Relaxed structures: GaAl2Sb3

A uniaxial stress strained GaAl2Sb3 along [001]. Positive strain is tensile. The atoms and the rest of the lattice relaxed, so that the only stress is the imposed one.

GaAl2Sb3 (I-4m2), -1% uniaxial strain along [001], relaxed in PBEsol (VASP):
{"group": "I-4m2", "cell": {"a": 4.37, "c": 18.219}, "sites": [["Al", "4e", 0, 0, 0.3338], ["Ga", "2a", 0, 0, 0], ["Sb", "2c", 0, 0.5, 0.25], ["Sb", "4f", 0, 0.5, 0.5826]]}

GaAl2Sb3 (I-4m2), -0.5% uniaxial strain along [001], relaxed in PBEsol (VASP):
{"group": "I-4m2", "cell": {"a": 4.363, "c": 18.311}, "sites": [["Al", "4e", 0, 0, 0.3338], ["Ga", "2a", 0, 0, 0], ["Sb", "2c", 0, 0.5, 0.25], ["Sb", "4f", 0, 0.5, 0.5825]]}

GaAl2Sb3 (I-4m2), +0.5% uniaxial strain along [001], relaxed in PBEsol (VASP):
{"group": "I-4m2", "cell": {"a": 4.348, "c": 18.495}, "sites": [["Al", "4e", 0, 0, 0.3339], ["Ga", "2a", 0, 0, 0], ["Sb", "2c", 0, 0.5, 0.25], ["Sb", "4f", 0, 0.5, 0.5825]]}

GaAl2Sb3 (I-4m2), +1% uniaxial strain along [001], relaxed in PBEsol (VASP):
{"group": "I-4m2", "cell": {"a": 4.341, "c": 18.587}, "sites": [["Al", "4e", 0, 0, 0.3339], ["Ga", "2a", 0, 0, 0], ["Sb", "2c", 0, 0.5, 0.25], ["Sb", "4f", 0, 0.5, 0.5825]]}

GaAl2Sb3 (I-4m2), +1% uniaxial strain along [001], other dimensions held, relaxed in PBEsol (VASP):
{"group": "I-4m2", "cell": {"a": 4.355, "c": 18.587}, "sites": [["Al", "4e", 0, 0, 0.3339], ["Ga", "2a", 0, 0, 0], ["Sb", "2c", 0, 0.5, 0.25], ["Sb", "4f", 0, 0.5, 0.5825]]}
